Relaxed structures: BiCrS3

In BiCrS3, one Bi atom in 6 was replaced by Ti, Sn or Pb. All runs used one cell of 30 atoms, in which the atoms and the lattice relaxed.

BiCrS3 (P-1), spin-polarized, relaxed in r2SCAN+rVV10:
{"group": "P-1", "cell": {"a": 3.684, "b": 6.625, "c": 8.976, "alpha": 89.16, "beta": 89.99, "gamma": 89.96}, "sites": [["Bi", "2i", 0.2502, 0.0799, 0.7969], ["Cr", "2i", 0.2499, 0.4265, 0.1707], ["S", "2i", 0.2496, 0.1258, 0.3425], ["S", "2i", 0.2498, 0.6994, 0.9867], ["S", "2i", 0.2504, 0.4427, 0.6789]]}

BiCrS3 (P-1), spin-polarized, relaxed in rVV10:
{"group": "P-1", "cell": {"a": 3.737, "b": 6.708, "c": 8.953, "alpha": 90.8, "beta": 90.01, "gamma": 90.02}, "sites": [["Bi", "2i", 0.2505, 0.9201, 0.7926], ["Cr", "2i", 0.2502, 0.5734, 0.1733], ["S", "2i", 0.2495, 0.8699, 0.3471], ["S", "2i", 0.2498, 0.3009, 0.9866], ["S", "2i", 0.2499, 0.5532, 0.6755]]}

Ti substituting for Bi in BiCrS3 (P-1), 1 in 6, spin-polarized, relaxed in r2SCAN+rVV10:
30
Lattice="6.4997 -3.6753 0.0025 -0.1525 3.6646 8.9665 -6.4852 -7.3248 -0.0011" pbc="T T T"
S -1.953 -4.576 0.134
S 4.523 -4.63 0.135
S -1.781 -8.226 0.152
Cr 3.778 -2.738 1.544
Cr -2.752 -6.426 1.559
Cr -2.835 -2.763 1.573
Ti 0.637 -8.237 1.68
Bi 0.496 -4.57 1.871
Bi 0.49 -0.909 1.878
S -3.814 -4.621 2.817
S -0.688 -6.594 2.902
S 2.885 -4.554 2.916
S 5.82 -2.558 2.926
S 2.891 -0.932 2.905
S -0.93 -2.756 3.135
S -5.744 -4.59 5.902
S 0.686 -4.597 5.863
S 0.709 -0.896 5.857
S -3.016 -6.411 6.087
S 3.475 -2.751 6.102
S -3.052 -2.749 6.072
Bi -0.63 -6.434 7.148
Bi -0.673 -2.736 7.098
Bi -0.652 0.913 7.171
Cr -3.842 -4.584 7.439
Cr 2.606 -0.91 7.439
Cr 2.606 -4.59 7.45
S 1.829 0.933 8.86
S 1.645 -2.893 8.952
S -4.785 -2.646 8.953

Ti substituting for Bi in BiCrS3 (P-1), 1 in 6, spin-polarized, relaxed in rVV10:
30
Lattice="6.5991 -3.7346 0.0164 -0.138 3.7198 8.9179 -6.5958 -7.4633 -0.002" pbc="T T T"
S -1.955 -8.364 0.105
S 1.786 -6.784 0.095
S -4.745 -6.374 0.052
S 4.543 -4.725 0.133
S -1.989 -4.665 0.156
Cr 3.811 -2.779 1.533
Cr -2.795 -6.569 1.567
Cr -2.874 -2.811 1.614
Ti 0.831 -8.399 1.81
Bi 0.508 -4.659 1.893
Bi 0.494 -0.945 1.878
S -0.679 -6.781 2.882
S -3.769 -4.718 2.935
S 2.955 -4.618 2.941
S 5.918 -2.564 2.859
S 2.954 -0.95 2.911
S -0.962 -2.805 3.16
S -5.848 -4.668 5.823
S 0.731 -4.688 5.819
S 0.738 -0.918 5.782
S -3.053 -6.491 5.985
S -3.111 -2.802 6.045
S 3.484 -2.813 6.055
Bi -0.644 -6.54 7.098
Bi -0.663 -2.79 7.063
Bi -0.68 0.928 7.078
Cr 2.684 -0.873 7.302
Cr -3.909 -4.689 7.355
Cr 2.648 -4.685 7.427
S 1.847 0.924 8.791

Sn substituting for Bi in BiCrS3 (P-1), 1 in 6, spin-polarized, relaxed in r2SCAN+rVV10:
30
Lattice="6.6136 -3.6697 0.007 -0.145 3.6673 8.9195 -6.6123 -7.337 -0.0054" pbc="T T T"
S -1.981 -4.586 0.11
S 4.617 -4.587 0.125
S -1.961 -8.254 0.161
Cr -2.848 -6.41 1.533
Cr -2.853 -2.764 1.526
Cr 3.77 -2.75 1.546
Sn 0.469 -8.251 1.841
Bi 0.504 -4.605 1.813
Bi 0.497 -0.9 1.81
S -3.784 -4.585 2.804
S 2.88 -4.594 2.888
S 2.872 -0.909 2.888
S -0.889 -6.448 3.025
S 5.733 -2.718 3.034
S -0.886 -2.756 3.05
S -5.852 -4.578 5.866
S 0.742 -4.592 5.852
S 0.735 -0.923 5.858
S -3.011 -2.763 6.041
S 3.589 -2.751 6.039
S -3.012 -6.416 6.052
Bi -0.628 -6.416 7.132
Bi -0.634 -2.762 7.119
Bi -0.647 0.918 7.108
Cr -3.898 -4.584 7.392
Cr 2.706 -4.591 7.391
Cr 2.694 -0.922 7.393
S 1.84 -2.782 8.809
S -4.766 -2.731 8.805
S 1.846 0.919 8.804

Sn substituting for Bi in BiCrS3 (P-1), 1 in 6, spin-polarized, relaxed in rVV10:
30
Lattice="6.7115 -3.7195 0.0103 -0.1433 3.7161 8.8837 -6.7112 -7.4384 -0.0067" pbc="T T T"
S -2.012 -4.648 0.108
S 4.683 -4.647 0.128
S -2.011 -8.371 0.157
Cr -2.898 -2.806 1.547
Cr -2.893 -6.491 1.557
Cr 3.822 -2.788 1.569
Bi 0.503 -4.674 1.849
Bi 0.497 -0.904 1.845
Sn 0.466 -8.365 1.866
S -3.796 -4.644 2.824
S 2.942 -4.661 2.908
S 2.935 -0.917 2.909
S -0.947 -6.526 3.067
S -0.925 -2.791 3.078
S 5.77 -2.766 3.078
S 0.789 -4.657 5.792
S -5.909 -4.643 5.793
S 0.781 -0.941 5.796
S -3.072 -6.508 5.993
S -3.068 -2.803 5.986
S 3.623 -2.791 5.984
Bi -0.649 0.93 7.037
Bi -0.633 -6.507 7.066
Bi -0.635 -2.803 7.06
Cr -3.95 -4.651 7.334
Cr 2.753 -4.656 7.341
Cr 2.744 -0.935 7.341
S -4.82 -2.778 8.76
S 1.889 -2.813 8.769
S 1.878 0.929 8.767

Pb substituting for Bi in BiCrS3 (P-1), 1 in 6, spin-polarized, relaxed in r2SCAN+rVV10:
30
Lattice="6.648 -3.6744 0.0113 -0.1408 3.6763 8.8865 -6.6494 -7.3514 -0.0123" pbc="T T T"
S -1.994 -8.281 0.136
S -1.989 -4.59 0.091
S 4.636 -4.586 0.119
Cr -2.855 -6.406 1.537
Cr -2.856 -2.77 1.523
Cr 3.768 -2.765 1.55
Bi 0.48 -4.626 1.809
Bi 0.478 -0.882 1.811
Pb 0.483 -8.274 1.856
S -3.679 -4.579 2.833
S 2.865 -4.615 2.874
S 2.872 -0.9 2.874
S -0.877 -2.751 3.029
S -0.958 -6.381 3.065
S 5.669 -2.813 3.082
S -5.88 -4.586 5.817
S 0.756 -4.596 5.825
S 0.745 -0.927 5.839
S -3.016 -6.432 6.018
S -3.002 -2.766 6.01
S 3.618 -2.748 6.009
Bi -0.624 -6.427 7.094
Bi -0.628 -2.769 7.097
Bi -0.642 0.925 7.07
Cr -3.911 -4.595 7.347
Cr 2.731 -4.594 7.349
Cr 2.718 -0.916 7.36
S -4.769 -2.744 8.739
S 1.875 -2.773 8.76
S 1.853 0.925 8.76

Pb substituting for Bi in BiCrS3 (P-1), 1 in 6, spin-polarized, relaxed in rVV10:
30
Lattice="6.7516 -3.7263 -0.0032 -0.1629 3.7271 8.8579 -6.7501 -7.4499 0.0014" pbc="T T T"
S -2.038 -8.395 0.142
S -2.024 -4.65 0.094
S 4.704 -4.647 0.111
Cr -2.904 -2.813 1.549
Cr -2.899 -6.486 1.566
Cr 3.825 -2.805 1.564
Bi 0.487 -4.694 1.836
Bi 0.486 -0.892 1.838
Pb 0.483 -8.392 1.887
S 2.934 -4.689 2.885
S -3.702 -4.635 2.854
S 2.944 -0.912 2.889
S -1.002 -6.468 3.098
S 5.718 -2.862 3.102
S -0.908 -2.787 3.054
S 0.777 -4.655 5.772
S -5.959 -4.644 5.769
S 0.765 -0.94 5.782
S -3.107 -6.517 5.977
S -3.09 -2.799 5.961
S 3.627 -2.782 5.955
Bi -0.652 -6.514 7.036
Bi -0.657 -2.805 7.041
Bi -0.667 0.941 7.005
Cr -3.986 -4.655 7.306
Cr 2.757 -4.658 7.298
Cr 2.745 -0.929 7.309
S -4.846 -2.783 8.713
S 1.901 -2.809 8.725
S 1.865 0.939 8.724
